Relaxed structures: Mg2FeRh4Ge

One point defect at a time was put into Mg2FeRh4Ge: Mg vacancy (site 2 of 2); Rh-on-Mg antisite (site 2 of 2). The perfect cell has 32 atoms. Its lattice was held, and the atoms relaxed.

A neutral Mg vacancy (site 2 of 2) in Mg2FeRh4Ge (P4/mmm), 32-atom cell, spin-polarized, relaxed in r2SCAN:
{"group": "I4/mmm", "cell": {"a": 8.551, "c": 12.121}, "sites": [["Fe", "8h", 0.2475, 0.2475, 0], ["Ge", "4d", 0, 0.5, 0.25], ["Ge", "4e", 0, 0, 0.2462], ["Mg", "2b", 0, 0, 0.5], ["Mg", "4c", 0, 0.5, 0], ["Mg", "8f", 0.25, 0.25, 0.25], ["Rh", "16n", 0, 0.2444, 0.1237], ["Rh", "16n", 0, 0.2497, 0.3734]]}

A neutral Mg vacancy (site 2 of 2) in Mg2FeRh4Ge (P4/mmm), 32-atom cell, spin-polarized, relaxed in PBEsol:
{"group": "I4/mmm", "cell": {"a": 8.515, "c": 12.061}, "sites": [["Fe", "8h", 0.248, 0.248, 0], ["Ge", "4d", 0, 0.5, 0.25], ["Ge", "4e", 0, 0, 0.2467], ["Mg", "2b", 0, 0, 0.5], ["Mg", "4c", 0, 0.5, 0], ["Mg", "8f", 0.25, 0.25, 0.25], ["Rh", "16n", 0, 0.2429, 0.1224], ["Rh", "16n", 0, 0.2498, 0.3734]]}

A neutral Mg vacancy (site 2 of 2) in Mg2FeRh4Ge (P4/mmm), 32-atom cell, spin-polarized, relaxed in r2SCAN+rVV10:
{"group": "I4/mmm", "cell": {"a": 8.524, "c": 12.082}, "sites": [["Fe", "8h", 0.2476, 0.2476, 0], ["Ge", "4d", 0, 0.5, 0.25], ["Ge", "4e", 0, 0, 0.2464], ["Mg", "2b", 0, 0, 0.5], ["Mg", "4c", 0, 0.5, 0], ["Mg", "8f", 0.25, 0.25, 0.25], ["Rh", "16n", 0, 0.2442, 0.1235], ["Rh", "16n", 0, 0.2497, 0.3734]]}

A neutral Rh-on-Mg antisite (site 2 of 2) in Mg2FeRh4Ge (P4/mmm), 32-atom cell, spin-polarized, relaxed in r2SCAN:
{"group": "I4/mmm", "cell": {"a": 8.551, "c": 12.121}, "sites": [["Fe", "8h", 0.2475, 0.2475, 0], ["Ge", "4d", 0, 0.5, 0.25], ["Ge", "4e", 0, 0, 0.2505], ["Mg", "2b", 0, 0, 0.5], ["Mg", "4c", 0, 0.5, 0], ["Mg", "8f", 0.25, 0.25, 0.25], ["Rh", "2a", 0, 0, 0], ["Rh", "16n", 0, 0.2491, 0.1275], ["Rh", "16n", 0, 0.2506, 0.3744]]}

A neutral Rh-on-Mg antisite (site 2 of 2) in Mg2FeRh4Ge (P4/mmm), 32-atom cell, spin-polarized, relaxed in PBEsol:
{"group": "I4/mmm", "cell": {"a": 8.515, "c": 12.061}, "sites": [["Fe", "8h", 0.2447, 0.2447, 0], ["Ge", "4d", 0, 0.5, 0.25], ["Ge", "4e", 0, 0, 0.2512], ["Mg", "2b", 0, 0, 0.5], ["Mg", "4c", 0, 0.5, 0], ["Mg", "8f", 0.25, 0.25, 0.25], ["Rh", "2a", 0, 0, 0], ["Rh", "16n", 0, 0.2485, 0.1285], ["Rh", "16n", 0, 0.2507, 0.375]]}

A neutral Rh-on-Mg antisite (site 2 of 2) in Mg2FeRh4Ge (P4/mmm), 32-atom cell, spin-polarized, relaxed in r2SCAN+rVV10:
{"group": "I4/mmm", "cell": {"a": 8.524, "c": 12.082}, "sites": [["Fe", "8h", 0.2474, 0.2474, 0], ["Ge", "4d", 0, 0.5, 0.25], ["Ge", "4e", 0, 0, 0.2505], ["Mg", "2b", 0, 0, 0.5], ["Mg", "4c", 0, 0.5, 0], ["Mg", "8f", 0.25, 0.25, 0.25], ["Rh", "2a", 0, 0, 0], ["Rh", "16n", 0, 0.2492, 0.1274], ["Rh", "16n", 0, 0.2506, 0.3744]]}
